Relaxed structures: InGa2P2Sb

A uniaxial stress strained InGa2P2Sb along [010]. Positive strain is tensile. Indices refer to the conventional cell of the ordered crystal (Imm2). The atoms and the rest of the lattice relaxed, so that the only stress is the imposed one.

InGa2P2Sb (Imm2), relaxed in LDA (VASP):
{"group": "Imm2", "cell": {"a": 4.043, "b": 4.081, "c": 17.329}, "sites": [["Ga", "2a", 0, 0, 0.0157], ["Ga", "2a", 0, 0, 0.6626], ["In", "2a", 0, 0, 0.3208], ["P", "2b", 0, 0.5, 0.2355], ["P", "2b", 0, 0.5, 0.5898], ["Sb", "2b", 0, 0.5, 0.9257]]}

InGa2P2Sb (Imm2), relaxed in MS2 (VASP):
{"group": "Imm2", "cell": {"a": 4.075, "b": 4.111, "c": 17.529}, "sites": [["Ga", "2a", 0, 0, 0.0158], ["Ga", "2a", 0, 0, 0.6622], ["In", "2a", 0, 0, 0.3212], ["P", "2b", 0, 0.5, 0.2353], ["P", "2b", 0, 0.5, 0.5895], ["Sb", "2b", 0, 0.5, 0.9259]]}

InGa2P2Sb (Imm2), -0.75% uniaxial strain along [010], relaxed in HSE06 (our DFT code):
{"group": "Imm2", "cell": {"a": 4.093, "b": 4.099, "c": 17.633}, "sites": [["Ga", "2a", 0, 0, 0.0154], ["Ga", "2a", 0, 0, 0.6628], ["In", "2a", 0, 0, 0.3213], ["P", "2b", 0, 0.5, 0.2358], ["P", "2b", 0, 0.5, 0.5894], ["Sb", "2b", 0, 0.5, 0.9252]]}

InGa2P2Sb (Imm2), -0.75% uniaxial strain along [010], relaxed in PBEsol (our DFT code):
{"group": "Imm2", "cell": {"a": 4.077, "b": 4.083, "c": 17.532}, "sites": [["Ga", "2a", 0, 0, 0.0159], ["Ga", "2a", 0, 0, 0.6627], ["In", "2a", 0, 0, 0.3211], ["P", "2b", 0, 0.5, 0.2354], ["P", "2b", 0, 0.5, 0.5895], ["Sb", "2b", 0, 0.5, 0.9254]]}

InGa2P2Sb (Imm2), -0.75% uniaxial strain along [010], relaxed in r2SCAN (our DFT code):
{"group": "Imm2", "cell": {"a": 4.089, "b": 4.096, "c": 17.626}, "sites": [["Ga", "2b", 0, 0.5, 0.0157], ["Ga", "2b", 0, 0.5, 0.6627], ["In", "2b", 0, 0.5, 0.3212], ["P", "2a", 0, 0, 0.2354], ["P", "2a", 0, 0, 0.5895], ["Sb", "2a", 0, 0, 0.9256]]}

InGa2P2Sb (Imm2), -0.75% uniaxial strain along [010], relaxed in LDA (VASP):
{"group": "Imm2", "cell": {"a": 4.043, "b": 4.051, "c": 17.392}, "sites": [["Ga", "2b", 0, 0.5, 0.0159], ["Ga", "2b", 0, 0.5, 0.6627], ["In", "2b", 0, 0.5, 0.321], ["P", "2a", 0, 0, 0.2353], ["P", "2a", 0, 0, 0.5895], ["Sb", "2a", 0, 0, 0.9255]]}

InGa2P2Sb (Imm2), -0.75% uniaxial strain along [010], relaxed in MS2 (VASP):
{"group": "Imm2", "cell": {"a": 4.076, "b": 4.079, "c": 17.579}, "sites": [["Ga", "2a", 0, 0, 0.016], ["Ga", "2a", 0, 0, 0.6624], ["In", "2a", 0, 0, 0.3215], ["P", "2b", 0, 0.5, 0.2351], ["P", "2b", 0, 0.5, 0.5894], ["Sb", "2b", 0, 0.5, 0.9257]]}

InGa2P2Sb (Imm2), -1.5% uniaxial strain along [010], relaxed in HSE06 (our DFT code):
{"group": "Imm2", "cell": {"a": 4.068, "b": 4.093, "c": 17.693}, "sites": [["Ga", "2a", 0, 0, 0.337], ["Ga", "2a", 0, 0, 0.9844], ["In", "2a", 0, 0, 0.6784], ["P", "2b", 0, 0.5, 0.2643], ["P", "2b", 0, 0.5, 0.9108], ["Sb", "2b", 0, 0.5, 0.575]]}

InGa2P2Sb (Imm2), -1.5% uniaxial strain along [010], relaxed in PBEsol (our DFT code):
{"group": "Imm2", "cell": {"a": 4.052, "b": 4.078, "c": 17.594}, "sites": [["Ga", "2a", 0, 0, 0.3371], ["Ga", "2a", 0, 0, 0.984], ["In", "2a", 0, 0, 0.6787], ["P", "2b", 0, 0.5, 0.2648], ["P", "2b", 0, 0.5, 0.9107], ["Sb", "2b", 0, 0.5, 0.5748]]}

InGa2P2Sb (Imm2), -1.5% uniaxial strain along [010], relaxed in r2SCAN (our DFT code):
{"group": "Imm2", "cell": {"a": 4.065, "b": 4.09, "c": 17.685}, "sites": [["Ga", "2b", 0, 0.5, 0.3372], ["Ga", "2b", 0, 0.5, 0.9841], ["In", "2b", 0, 0.5, 0.6785], ["P", "2a", 0, 0, 0.2648], ["P", "2a", 0, 0, 0.9107], ["Sb", "2a", 0, 0, 0.5746]]}

InGa2P2Sb (Imm2), -1.5% uniaxial strain along [010], relaxed in LDA (VASP):
{"group": "Imm2", "cell": {"a": 4.02, "b": 4.044, "c": 17.455}, "sites": [["Ga", "2b", 0, 0.5, 0.3371], ["Ga", "2b", 0, 0.5, 0.9839], ["In", "2b", 0, 0.5, 0.6787], ["P", "2a", 0, 0, 0.2648], ["P", "2a", 0, 0, 0.9107], ["Sb", "2a", 0, 0, 0.5747]]}

InGa2P2Sb (Imm2), -1.5% uniaxial strain along [010], relaxed in MS2 (VASP):
{"group": "Imm2", "cell": {"a": 4.048, "b": 4.075, "c": 17.63}, "sites": [["Ga", "2a", 0, 0, 0.3376], ["Ga", "2a", 0, 0, 0.9839], ["In", "2a", 0, 0, 0.6782], ["P", "2b", 0, 0.5, 0.265], ["P", "2b", 0, 0.5, 0.9108], ["Sb", "2b", 0, 0.5, 0.5744]]}

InGa2P2Sb (Imm2), -2.25% uniaxial strain along [010], relaxed in HSE06 (our DFT code):
{"group": "Imm2", "cell": {"a": 4.037, "b": 4.095, "c": 17.748}, "sites": [["Ga", "2a", 0, 0, 0.3369], ["Ga", "2a", 0, 0, 0.9842], ["In", "2a", 0, 0, 0.6781], ["P", "2b", 0, 0.5, 0.2645], ["P", "2b", 0, 0.5, 0.911], ["Sb", "2b", 0, 0.5, 0.5752]]}

InGa2P2Sb (Imm2), -2.25% uniaxial strain along [010], relaxed in PBEsol (our DFT code):
{"group": "Imm2", "cell": {"a": 4.021, "b": 4.078, "c": 17.658}, "sites": [["Ga", "2a", 0, 0, 0.337], ["Ga", "2a", 0, 0, 0.9838], ["In", "2a", 0, 0, 0.6784], ["P", "2b", 0, 0.5, 0.265], ["P", "2b", 0, 0.5, 0.9109], ["Sb", "2b", 0, 0.5, 0.575]]}

InGa2P2Sb (Imm2), -2.25% uniaxial strain along [010], relaxed in r2SCAN (our DFT code):
{"group": "Imm2", "cell": {"a": 4.034, "b": 4.09, "c": 17.744}, "sites": [["Ga", "2b", 0, 0.5, 0.3371], ["Ga", "2b", 0, 0.5, 0.984], ["In", "2b", 0, 0.5, 0.6783], ["P", "2a", 0, 0, 0.265], ["P", "2a", 0, 0, 0.9109], ["Sb", "2a", 0, 0, 0.5748]]}

InGa2P2Sb (Imm2), -2.25% uniaxial strain along [010], relaxed in LDA (VASP):
{"group": "Imm2", "cell": {"a": 3.989, "b": 4.045, "c": 17.515}, "sites": [["Ga", "2a", 0, 0, 0.337], ["Ga", "2a", 0, 0, 0.9838], ["In", "2a", 0, 0, 0.6784], ["P", "2b", 0, 0.5, 0.265], ["P", "2b", 0, 0.5, 0.9109], ["Sb", "2b", 0, 0.5, 0.575]]}

InGa2P2Sb (Imm2), -2.25% uniaxial strain along [010], relaxed in MS2 (VASP):
{"group": "Imm2", "cell": {"a": 4.017, "b": 4.074, "c": 17.688}, "sites": [["Ga", "2a", 0, 0, 0.3376], ["Ga", "2a", 0, 0, 0.9838], ["In", "2a", 0, 0, 0.6779], ["P", "2b", 0, 0.5, 0.2652], ["P", "2b", 0, 0.5, 0.911], ["Sb", "2b", 0, 0.5, 0.5746]]}

InGa2P2Sb (Imm2), -2.25% uniaxial strain along [010], other dimensions held, relaxed in HSE06 (our DFT code):
{"group": "Imm2", "cell": {"a": 4.037, "b": 4.093, "c": 17.569}, "sites": [["Ga", "2b", 0, 0.5, 0.3369], ["Ga", "2b", 0, 0.5, 0.9841], ["In", "2b", 0, 0.5, 0.6783], ["P", "2a", 0, 0, 0.2647], ["P", "2a", 0, 0, 0.9109], ["Sb", "2a", 0, 0, 0.5751]]}

InGa2P2Sb (Imm2), -2.25% uniaxial strain along [010], other dimensions held, relaxed in PBEsol (our DFT code):
{"group": "Imm2", "cell": {"a": 4.021, "b": 4.076, "c": 17.47}, "sites": [["Ga", "2b", 0, 0.5, 0.337], ["Ga", "2b", 0, 0.5, 0.9836], ["In", "2b", 0, 0.5, 0.6785], ["P", "2a", 0, 0, 0.2652], ["P", "2a", 0, 0, 0.9108], ["Sb", "2a", 0, 0, 0.5749]]}

InGa2P2Sb (Imm2), -2.25% uniaxial strain along [010], other dimensions held, relaxed in r2SCAN (our DFT code):
{"group": "Imm2", "cell": {"a": 4.034, "b": 4.089, "c": 17.564}, "sites": [["Ga", "2a", 0, 0, 0.3371], ["Ga", "2a", 0, 0, 0.9838], ["In", "2a", 0, 0, 0.6784], ["P", "2b", 0, 0.5, 0.2651], ["P", "2b", 0, 0.5, 0.9108], ["Sb", "2b", 0, 0.5, 0.5747]]}

InGa2P2Sb (Imm2), -2.25% uniaxial strain along [010], other dimensions held, relaxed in LDA (VASP):
{"group": "Imm2", "cell": {"a": 3.989, "b": 4.043, "c": 17.327}, "sites": [["Ga", "2b", 0, 0.5, 0.337], ["Ga", "2b", 0, 0.5, 0.9836], ["In", "2b", 0, 0.5, 0.6785], ["P", "2a", 0, 0, 0.2652], ["P", "2a", 0, 0, 0.9108], ["Sb", "2a", 0, 0, 0.5749]]}

InGa2P2Sb (Imm2), -2.25% uniaxial strain along [010], other dimensions held, relaxed in MS2 (VASP):
{"group": "Imm2", "cell": {"a": 4.017, "b": 4.077, "c": 17.538}, "sites": [["Ga", "2b", 0, 0.5, 0.3375], ["Ga", "2b", 0, 0.5, 0.9837], ["In", "2b", 0, 0.5, 0.6779], ["P", "2a", 0, 0, 0.2653], ["P", "2a", 0, 0, 0.911], ["Sb", "2a", 0, 0, 0.5746]]}
